Computed properties of Au4TeSe (P4mm)

Au4TeSe was built from Ag4SSe (P1) by replacing S by Te, then replacing Ag by Au.

How was it computed?
Structure relaxed by r2SCAN+D3(BJ) in our DFT code. Also run on that structure: the hybrid HSE06+D3(BJ) (VASP). Relaxed separately: rVV10 (our DFT code).

Computing times, on virtual CPUs of a shared AMD EPYC server
Method | k-points | One run
r2SCAN+D3(BJ) (our DFT code) | 8×6×6 | 78 s on 1 CPU
rVV10 (our DFT code) | 8×6×6 | 61 s on 1 CPU
r2SCAN+rVV10 (VASP) | 8×6×6 | not given
HSE06+D3(BJ) (VASP) | 8×6×6 | not given
M06-SX (VASP) | 8×6×6 | not given
One run is the wall time to compute the 6-atom cell from scratch, at fixed geometry with those k-points, plus any analysis of its bands, orbitals and charges, which differs between methods. HSE06+D3(BJ) (VASP) takes its exact exchange from every second k-point along each axis. M06-SX (VASP) takes its exact exchange from every second k-point along each axis.

Spin-orbit coupling is left out of the properties listed below, though the crystal holds Te.

Where are the atoms?
data_Au4TeSe
_symmetry_space_group_name_H-M 'P4mm'
_symmetry_Int_Tables_number 99
_cell_length_a 5.72
_cell_length_b 5.72
_cell_length_c 4.66
_cell_angle_alpha 90
_cell_angle_beta 90
_cell_angle_gamma 90
loop_
_atom_site_label
_atom_site_fract_x
_atom_site_fract_y
_atom_site_fract_z
Te1 0 0 0.3613
Se1 0.5 0.5 0.6567
Au1 0.2517 0.2517 0.9918

What does the calculation predict?
Band gap (eV): r2SCAN+D3(BJ) gives 0.09, HSE06+D3(BJ) gives 0.41, rVV10 gives 0.07
Formation energy (eV/atom): r2SCAN+D3(BJ) gives 0.029, rVV10 gives 0.041
Volume per atom (Å³): r2SCAN+D3(BJ) gives 25.41, rVV10 gives 26.54
Bulk modulus (GPa): rVV10 gives 31

Local-orbital optB88-vdW in the program SIESTA disagrees on the formation energy, giving 0.185 eV/atom. LDA in the program VASP disagrees on the volume per atom, giving 23.39 Å³.

What is known of its stability?
At 0 K, r2SCAN+D3(BJ) finds no imaginary vibration at the zone centre, though local-orbital optB88-vdW in the program SIESTA finds a vibration that is very soft or unstable. In r2SCAN+D3(BJ) it is unstable against its elements.